Relaxed structures: YCoC

In YCoC, a fraction x of the Y atoms was replaced by Lu. Every composition used one cell of 12 atoms with 4 of these sites, and the atoms and the lattice relaxed.

YCoC (P42/mmc), spin-polarized, relaxed in BEEF-vdW (VASP) (doubtful):
{"group": "P4_2/mmc", "cell": {"a": 3.633, "c": 6.91}, "sites": [["C", "2c", 0, 0.5, 0], ["Co", "2b", 0.5, 0.5, 0], ["Y", "2e", 0, 0, 0.25]]}

Y3LuCo4C4 (I-42m), spin-polarized, relaxed in PBEsol (our DFT code):
{"group": "I-42m", "cell": {"a": 5.056, "c": 13.51}, "sites": [["C", "8i", 0.2466, 0.2466, 0.8772], ["Co", "8h", 0, 0.5, 0.1208], ["Lu", "2a", 0, 0, 0], ["Y", "2b", 0, 0, 0.5], ["Y", "4e", 0, 0, 0.2504]]}

Y3LuCo4C4 (I-42m), spin-polarized, relaxed in BEEF-vdW (VASP):
{"group": "I-42m", "cell": {"a": 5.129, "c": 13.676}, "sites": [["C", "8i", 0.2472, 0.2472, 0.8768], ["Co", "8h", 0, 0.5, 0.1222], ["Lu", "2a", 0, 0, 0], ["Y", "2b", 0, 0, 0.5], ["Y", "4e", 0, 0, 0.2502]]}

Y3LuCo4C4 (I-42m), spin-polarized, relaxed in HSE06 (our DFT code) (doubtful):
{"group": "I-42m", "cell": {"a": 5.251, "c": 13.482}, "sites": [["C", "8i", 0.2473, 0.2473, 0.8768], ["Co", "8h", 0, 0.5, 0.1233], ["Lu", "2a", 0, 0, 0], ["Y", "2b", 0, 0, 0.5], ["Y", "4e", 0, 0, 0.25]]}

YLuCo2C2 (Fmmm), spin-polarized, relaxed in PBEsol (our DFT code):
{"group": "Fmmm", "cell": {"a": 7.14, "b": 7.141, "c": 13.338}, "sites": [["C", "8d", 0.25, 0, 0.25], ["C", "8h", 0, 0.2435, 0], ["Co", "8e", 0.25, 0.25, 0], ["Co", "8f", 0.25, 0.25, 0.25], ["Lu", "8i", 0, 0, 0.1253], ["Y", "8i", 0, 0, 0.3754]]}

YLuCo2C2 (Fmmm), spin-polarized, relaxed in BEEF-vdW (VASP):
{"group": "Fmmm", "cell": {"a": 7.242, "b": 7.242, "c": 13.533}, "sites": [["C", "8d", 0.25, 0, 0.25], ["C", "8h", 0, 0.2445, 0], ["Co", "8e", 0.25, 0.25, 0], ["Co", "8f", 0.25, 0.25, 0.25], ["Lu", "8i", 0, 0, 0.1252], ["Y", "8i", 0, 0, 0.3752]]}

YLuCo2C2 (Fmmm), spin-polarized, relaxed in HSE06 (our DFT code) (doubtful):
{"group": "Fmmm", "cell": {"a": 7.408, "b": 7.412, "c": 13.363}, "sites": [["C", "8d", 0.25, 0, 0.25], ["C", "8h", 0, 0.2447, 0], ["Co", "8e", 0.25, 0.25, 0], ["Co", "8f", 0.25, 0.25, 0.25], ["Lu", "8i", 0, 0, 0.1249], ["Y", "8i", 0, 0, 0.375]]}

YLu3Co4C4 (I-42m), spin-polarized, relaxed in PBEsol (our DFT code):
{"group": "I-42m", "cell": {"a": 5.039, "c": 13.166}, "sites": [["C", "8i", 0.2469, 0.2469, 0.1273], ["Co", "8h", 0, 0.5, 0.13], ["Lu", "2a", 0, 0, 0], ["Lu", "4e", 0, 0, 0.2503], ["Y", "2b", 0, 0, 0.5]]}

YLu3Co4C4 (I-42m), spin-polarized, relaxed in BEEF-vdW (VASP):
{"group": "I-42m", "cell": {"a": 5.112, "c": 13.387}, "sites": [["C", "8i", 0.2473, 0.2473, 0.1268], ["Co", "8h", 0, 0.5, 0.1281], ["Lu", "2a", 0, 0, 0], ["Lu", "4e", 0, 0, 0.2501], ["Y", "2b", 0, 0, 0.5]]}

YLu3Co4C4 (I-42m), spin-polarized, relaxed in HSE06 (our DFT code) (doubtful):
{"group": "I-42m", "cell": {"a": 5.228, "c": 13.234}, "sites": [["C", "8i", 0.2474, 0.2474, 0.1267], ["Co", "8h", 0, 0.5, 0.1268], ["Lu", "2a", 0, 0, 0], ["Lu", "4e", 0, 0, 0.25], ["Y", "2b", 0, 0, 0.5]]}

LuCoC (P42/mmc), spin-polarized, relaxed in r2SCAN (our DFT code):
{"group": "P4_2/mmc", "cell": {"a": 3.594, "c": 6.584}, "sites": [["C", "2c", 0, 0.5, 0], ["Co", "2b", 0.5, 0.5, 0], ["Lu", "2e", 0, 0, 0.25]]}

LuCoC (P42/mmc), spin-polarized, relaxed in PBEsol (our DFT code):
{"group": "P4_2/mmc", "cell": {"a": 3.557, "c": 6.498}, "sites": [["C", "2c", 0, 0.5, 0], ["Co", "2b", 0.5, 0.5, 0], ["Lu", "2e", 0, 0, 0.25]]}

LuCoC (P42/mmc), spin-polarized, relaxed in BEEF-vdW (VASP):
{"group": "P4_2/mmc", "cell": {"a": 3.609, "c": 6.622}, "sites": [["C", "2c", 0, 0.5, 0], ["Co", "2b", 0.5, 0.5, 0], ["Lu", "2e", 0, 0, 0.25]]}

LuCoC (P42/mmc), spin-polarized, relaxed in HSE06 (our DFT code) (doubtful):
{"group": "P4_2/mmc", "cell": {"a": 3.688, "c": 6.56}, "sites": [["C", "2c", 0, 0.5, 0], ["Co", "2b", 0.5, 0.5, 0], ["Lu", "2e", 0, 0, 0.25]]}
